Triclinic HfTiSn2S4Se4 from first principles

This crystal was derived from TiSnS2Se2 (Cm; itself made from SnSe2 by substitution) by replacing 50% of the Ti by Hf in an ordered pattern.

The geometry is from r2SCAN+D3(BJ) (500 eV cutoff). Values from rVV10 and the hybrid HSE06+D3(BJ) follow a separate relaxation.

Computing times, on virtual CPUs of a shared AMD EPYC server
Method | k-points | One run
r2SCAN+D3(BJ) | 5×5×5 | 2.6 min on 2 CPUs
rVV10 | 5×5×5 | 3.7 min on 1 CPU
r2SCAN | 5×5×5 | 3.1 min on 1 CPU
HSE06+D3(BJ) | 5×5×5 | 2.6 min on 8 CPUs
One run is the wall time to compute the 12-atom cell from scratch, at fixed geometry with those k-points, plus any analysis of its bands, orbitals and charges, which differs between methods.

The formation energy's elemental references include the S8 molecule. HSE06+D3(BJ): In tests on layered crystals, this functional made a layer's own lattice about 1% too small, and put the layers about 3% too close. HSE06+D3(BJ) tends to make a metal's bands too wide and its moments too large, so a GGA is often nearer to measurement. The density of states is a broadened average over interpolated bands, and can be 20% or more from the value at the Fermi level itself.

data_HfTiSn2S4Se4
_symmetry_space_group_name_H-M 'P1'
_symmetry_Int_Tables_number 1
_cell_length_a 7.051
_cell_length_b 7.14
_cell_length_c 7.305
_cell_angle_alpha 104.82
_cell_angle_beta 105
_cell_angle_gamma 116.92
loop_
_atom_site_label
_atom_site_fract_x
_atom_site_fract_y
_atom_site_fract_z
S1 0.2884 0.0551 0.835
S2 0.2829 0.0394 0.3313
S3 0.7871 0.5461 0.8419
S4 0.7869 0.5443 0.3243
Hf1 0.5135 0.4802 0.4984
Ti1 0.5179 0.4792 0.0001
Se1 0.6879 0.9454 0.6586
Se2 0.6822 0.933 0.1534
Se3 0.2257 0.4743 0.6814
Se4 0.2263 0.4734 0.168
Sn1 0.0009 0.0141 0.0047
Sn2 0.0003 0.0156 0.5029

Formation energy (eV/atom): r2SCAN+D3(BJ) gives −0.983, rVV10 gives −0.831, HSE06+D3(BJ) gives −0.977
Volume per atom (Å³): r2SCAN+D3(BJ) gives 23.79, rVV10 gives 24.60, HSE06+D3(BJ) gives 22.37
Bulk modulus (GPa): rVV10 gives 31
Density of states within 0.4 eV of E_F (states/eV per atom): r2SCAN+D3(BJ) gives 0.19, rVV10 gives 0.27

It has no band gap in r2SCAN+D3(BJ).

At 0 K, r2SCAN+D3(BJ) finds no imaginary vibration at the zone centre.